TiMoPtSi3 (Amm2)

This crystal was built from TiMoNiSi3 (Amm2; itself made from TiSi2 by substitution) by replacing Ni by Pt.

VASP relaxed the cell in PBEsol, with PBE PAW potentials (Si, Ti_sv, Mo_sv, Pt), a 450 eV cutoff, Gaussian smearing of 0.1 eV.

Computing times, on virtual CPUs of a shared Intel Xeon server
Method | k-points | One run
PBEsol (VASP) | 9×10×9 | 1.9 min on 1 CPU
OFR2 (VASP) | 9×10×9 | 98 s on 2 CPUs
One run is the wall time to compute the 6-atom cell from scratch, at fixed geometry with those k-points, plus any analysis of its bands, orbitals and charges, which differs between methods.

A machine-learned potential finds that this structure, once disturbed, distorts and gains at least 16 meV per atom. The density of states is a broadened average over interpolated bands, and can be 20% or more from the value at the Fermi level itself.

data_TiMoPtSi3
_symmetry_space_group_name_H-M 'Amm2'
_symmetry_Int_Tables_number 38
_cell_length_a 3.273
_cell_length_b 4.029
_cell_length_c 13.001
_cell_angle_alpha 90
_cell_angle_beta 90
_cell_angle_gamma 90
loop_
_atom_site_label
_atom_site_fract_x
_atom_site_fract_y
_atom_site_fract_z
Si1 0 0 0.4316
Si2 0.5 0 0.2615
Si3 0 0 0.7447
Ti1 0 0 0.1014
Pt1 0.5 0 0.5631
Mo1 0.5 0 0.8977

Method | Formation energy (eV/atom) | Volume per atom (Å³) | Density of states at E_F (states/eV per atom)
PBEsol | −0.480 | 14.28 | 0.58

It has no band gap in PBEsol, and the states at the Fermi level are mainly Ti d and Mo d. r2SCAN in the program VASP has no result, as it relaxes the crystal to another structure. r2SCAN in the program GPAW has no result, as it relaxes the crystal to another structure.